Relaxed structures: TaPd

In TaPd, one Pd atom in 16 was replaced by Mn, Cd or Pb. All runs used one cell of 32 atoms, in which the atoms and the lattice relaxed.

Mn substituting for Pd in TaPd (P4/nmm), 1 in 16, relaxed in r2SCAN:
{"group": "I4mm", "cell": {"a": 9.248, "c": 12.195}, "sites": [["Mn", "2a", 0, 0, 0.5431], ["Pd", "2a", 0, 0, 0.0612], ["Pd", "4b", 0, 0.5, 0.0595], ["Pd", "8c", 0.2483, 0.2483, 0.0609], ["Pd", "8d", 0, 0.2438, 0.6878], ["Pd", "8d", 0, 0.2514, 0.1919], ["Ta", "2a", 0, 0, 0.3018], ["Ta", "2a", 0, 0, 0.804], ["Ta", "4b", 0, 0.5, 0.3051], ["Ta", "8c", 0.2476, 0.2476, 0.8027], ["Ta", "8d", 0, 0.2401, 0.4494], ["Ta", "8d", 0, 0.2508, 0.9474]]}

Mn substituting for Pd in TaPd (P4/nmm), 1 in 16, relaxed in PBEsol:
{"group": "I4mm", "cell": {"a": 9.227, "c": 12.037}, "sites": [["Mn", "2a", 0, 0, 0.5441], ["Pd", "2a", 0, 0, 0.0614], ["Pd", "4b", 0, 0.5, 0.0598], ["Pd", "8c", 0.2485, 0.2485, 0.0612], ["Pd", "8d", 0, 0.2446, 0.6877], ["Pd", "8d", 0, 0.2514, 0.1914], ["Ta", "2a", 0, 0, 0.302], ["Ta", "2a", 0, 0, 0.8036], ["Ta", "4b", 0, 0.5, 0.3053], ["Ta", "8c", 0.2478, 0.2478, 0.8028], ["Ta", "8d", 0, 0.2406, 0.4492], ["Ta", "8d", 0, 0.2506, 0.9475]]}

Mn substituting for Pd in TaPd (P4/nmm), 1 in 16, relaxed in r2SCAN+rVV10:
{"group": "I4mm", "cell": {"a": 9.222, "c": 12.139}, "sites": [["Mn", "2a", 0, 0, 0.5439], ["Pd", "2a", 0, 0, 0.0614], ["Pd", "4b", 0, 0.5, 0.0599], ["Pd", "8c", 0.2484, 0.2484, 0.0612], ["Pd", "8d", 0, 0.2439, 0.6875], ["Pd", "8d", 0, 0.2513, 0.1915], ["Ta", "2a", 0, 0, 0.3018], ["Ta", "2a", 0, 0, 0.8039], ["Ta", "4b", 0, 0.5, 0.305], ["Ta", "8c", 0.2477, 0.2477, 0.8026], ["Ta", "8d", 0, 0.2405, 0.4494], ["Ta", "8d", 0, 0.2508, 0.9476]]}

Cd substituting for Pd in TaPd (P4/nmm), 1 in 16, relaxed in r2SCAN:
{"group": "I4mm", "cell": {"a": 9.324, "c": 12.169}, "sites": [["Cd", "2a", 0, 0, 0.5687], ["Pd", "2a", 0, 0, 0.0599], ["Pd", "4b", 0, 0.5, 0.0619], ["Pd", "8c", 0.2491, 0.2491, 0.5584], ["Pd", "8d", 0, 0.2481, 0.6906], ["Pd", "8d", 0, 0.2482, 0.1901], ["Ta", "2a", 0, 0, 0.3055], ["Ta", "2a", 0, 0, 0.8113], ["Ta", "4b", 0, 0.5, 0.3006], ["Ta", "8c", 0.2497, 0.2497, 0.8013], ["Ta", "8d", 0, 0.2504, 0.9487], ["Ta", "8d", 0, 0.2571, 0.4433]]}

Cd substituting for Pd in TaPd (P4/nmm), 1 in 16, relaxed in PBEsol:
{"group": "I4mm", "cell": {"a": 9.301, "c": 12.02}, "sites": [["Cd", "2a", 0, 0, 0.568], ["Pd", "2a", 0, 0, 0.0602], ["Pd", "4b", 0, 0.5, 0.0625], ["Pd", "8c", 0.2493, 0.2493, 0.559], ["Pd", "8d", 0, 0.2479, 0.6901], ["Pd", "8d", 0, 0.2481, 0.1898], ["Ta", "2a", 0, 0, 0.3053], ["Ta", "2a", 0, 0, 0.8113], ["Ta", "4b", 0, 0.5, 0.3004], ["Ta", "8c", 0.2496, 0.2496, 0.8015], ["Ta", "8d", 0, 0.2506, 0.9486], ["Ta", "8d", 0, 0.2571, 0.4434]]}

Cd substituting for Pd in TaPd (P4/nmm), 1 in 16, relaxed in r2SCAN+rVV10:
{"group": "I4mm", "cell": {"a": 9.297, "c": 12.116}, "sites": [["Cd", "2a", 0, 0, 0.5686], ["Pd", "2a", 0, 0, 0.0602], ["Pd", "4b", 0, 0.5, 0.0623], ["Pd", "8c", 0.2491, 0.2491, 0.5588], ["Pd", "8d", 0, 0.248, 0.6902], ["Pd", "8d", 0, 0.2482, 0.1898], ["Ta", "2a", 0, 0, 0.3055], ["Ta", "2a", 0, 0, 0.8111], ["Ta", "4b", 0, 0.5, 0.3004], ["Ta", "8c", 0.2497, 0.2497, 0.8012], ["Ta", "8d", 0, 0.2504, 0.9487], ["Ta", "8d", 0, 0.257, 0.4435]]}

Pb substituting for Pd in TaPd (P4/nmm), 1 in 16, relaxed in r2SCAN:
{"group": "I4mm", "cell": {"a": 9.359, "c": 12.181}, "sites": [["Pb", "2a", 0, 0, 0.5665], ["Pd", "2a", 0, 0, 0.0607], ["Pd", "4b", 0, 0.5, 0.062], ["Pd", "8c", 0.2479, 0.2479, 0.0593], ["Pd", "8d", 0, 0.248, 0.1906], ["Pd", "8d", 0, 0.2514, 0.6907], ["Ta", "2a", 0, 0, 0.3038], ["Ta", "2a", 0, 0, 0.8134], ["Ta", "4b", 0, 0.5, 0.2999], ["Ta", "8c", 0.2499, 0.2499, 0.802], ["Ta", "8d", 0, 0.2499, 0.949], ["Ta", "8d", 0, 0.2621, 0.4413]]}

Pb substituting for Pd in TaPd (P4/nmm), 1 in 16, relaxed in PBEsol:
{"group": "I4mm", "cell": {"a": 9.334, "c": 12.036}, "sites": [["Pb", "2a", 0, 0, 0.5667], ["Pd", "2a", 0, 0, 0.0612], ["Pd", "4b", 0, 0.5, 0.0624], ["Pd", "8c", 0.2482, 0.2482, 0.0598], ["Pd", "8d", 0, 0.2481, 0.1901], ["Pd", "8d", 0, 0.2514, 0.6902], ["Ta", "2a", 0, 0, 0.3035], ["Ta", "2a", 0, 0, 0.8138], ["Ta", "4b", 0, 0.5, 0.2998], ["Ta", "8c", 0.2498, 0.2498, 0.8022], ["Ta", "8d", 0, 0.2501, 0.949], ["Ta", "8d", 0, 0.2617, 0.4413]]}

Pb substituting for Pd in TaPd (P4/nmm), 1 in 16, relaxed in r2SCAN+rVV10:
{"group": "I4mm", "cell": {"a": 9.331, "c": 12.128}, "sites": [["Pb", "2a", 0, 0, 0.5666], ["Pd", "2a", 0, 0, 0.061], ["Pd", "4b", 0, 0.5, 0.0623], ["Pd", "8c", 0.2481, 0.2481, 0.0597], ["Pd", "8d", 0, 0.2481, 0.1902], ["Pd", "8d", 0, 0.2513, 0.6903], ["Ta", "2a", 0, 0, 0.3037], ["Ta", "2a", 0, 0, 0.8133], ["Ta", "4b", 0, 0.5, 0.2998], ["Ta", "8c", 0.2499, 0.2499, 0.8019], ["Ta", "8d", 0, 0.25, 0.9491], ["Ta", "8d", 0, 0.2618, 0.4415]]}
